Relaxed structures: MgHg3Te4

In MgHg3Te4, every Te atom was replaced by S or Se. Each began in the structure of MgHg3Te4, and the atoms and the lattice relaxed within its symmetry.

MgHg3Te4 (R3m), relaxed in r2SCAN (VASP):
{"group": "R3m", "cell": {"a": 4.64, "c": 45.188}, "sites": [["Hg", "3a", 0, 0, 0.0008], ["Hg", "3a", 0, 0, 0.2499], ["Hg", "3a", 0, 0, 0.4993], ["Mg", "3a", 0, 0, 0.7493], ["Te", "3a", 0, 0, 0.0642], ["Te", "3a", 0, 0, 0.3129], ["Te", "3a", 0, 0, 0.5622], ["Te", "3a", 0, 0, 0.8114]]}

MgHg3Te4 (R3m), relaxed in OFR2 (VASP):
{"group": "R3m", "cell": {"a": 4.603, "c": 44.806}, "sites": [["Hg", "3a", 0, 0, 0.5008], ["Hg", "3a", 0, 0, 0.7501], ["Hg", "3a", 0, 0, 0.9992], ["Mg", "3a", 0, 0, 0.2506], ["Te", "3a", 0, 0, 0.1886], ["Te", "3a", 0, 0, 0.4379], ["Te", "3a", 0, 0, 0.6871], ["Te", "3a", 0, 0, 0.9358]]}

MgHg3Te4 (R3m), relaxed in LDA (SIESTA):
{"group": "R3m", "cell": {"a": 4.566, "c": 44.376}, "sites": [["Hg", "3a", 0, 0, 0.0006], ["Hg", "3a", 0, 0, 0.2498], ["Hg", "3a", 0, 0, 0.4993], ["Mg", "3a", 0, 0, 0.7496], ["Te", "3a", 0, 0, 0.0637], ["Te", "3a", 0, 0, 0.3127], ["Te", "3a", 0, 0, 0.5623], ["Te", "3a", 0, 0, 0.8121]]}

MgHg3S4 (R3m), relaxed in OFR2 (VASP):
{"group": "R3m", "cell": {"a": 4.135, "c": 40.307}, "sites": [["Hg", "3a", 0, 0, 0.0026], ["Hg", "3a", 0, 0, 0.25], ["Hg", "3a", 0, 0, 0.498], ["Mg", "3a", 0, 0, 0.7491], ["S", "3a", 0, 0, 0.0662], ["S", "3a", 0, 0, 0.3134], ["S", "3a", 0, 0, 0.5613], ["S", "3a", 0, 0, 0.8094]]}

MgHg3Se4 (R3m), relaxed in r2SCAN (VASP):
{"group": "R3m", "cell": {"a": 4.343, "c": 42.3}, "sites": [["Hg", "3a", 0, 0, 0.5016], ["Hg", "3a", 0, 0, 0.7501], ["Hg", "3a", 0, 0, 0.9979], ["Mg", "3a", 0, 0, 0.251], ["Se", "3a", 0, 0, 0.19], ["Se", "3a", 0, 0, 0.4384], ["Se", "3a", 0, 0, 0.6867], ["Se", "3a", 0, 0, 0.9343]]}

MgHg3Se4 (R3m), relaxed in PBEsol (Quantum ESPRESSO):
{"group": "R3m", "cell": {"a": 4.319, "c": 41.912}, "sites": [["Hg", "3a", 0, 0, 0.0017], ["Hg", "3a", 0, 0, 0.2498], ["Hg", "3a", 0, 0, 0.4985], ["Mg", "3a", 0, 0, 0.749], ["Se", "3a", 0, 0, 0.0653], ["Se", "3a", 0, 0, 0.3132], ["Se", "3a", 0, 0, 0.5618], ["Se", "3a", 0, 0, 0.8106]]}

MgHg3Se4 (R3m), relaxed in OFR2 (VASP):
{"group": "R3m", "cell": {"a": 4.317, "c": 41.989}, "sites": [["Hg", "3a", 0, 0, 0.5017], ["Hg", "3a", 0, 0, 0.7501], ["Hg", "3a", 0, 0, 0.9979], ["Mg", "3a", 0, 0, 0.2511], ["Se", "3a", 0, 0, 0.19], ["Se", "3a", 0, 0, 0.4384], ["Se", "3a", 0, 0, 0.6866], ["Se", "3a", 0, 0, 0.9342]]}

MgHg3Se4 (R3m), relaxed in LDA (SIESTA):
{"group": "R3m", "cell": {"a": 4.291, "c": 41.478}, "sites": [["Hg", "3a", 0, 0, 0.0018], ["Hg", "3a", 0, 0, 0.2497], ["Hg", "3a", 0, 0, 0.4982], ["Mg", "3a", 0, 0, 0.7489], ["Se", "3a", 0, 0, 0.0655], ["Se", "3a", 0, 0, 0.3133], ["Se", "3a", 0, 0, 0.5618], ["Se", "3a", 0, 0, 0.8107]]}
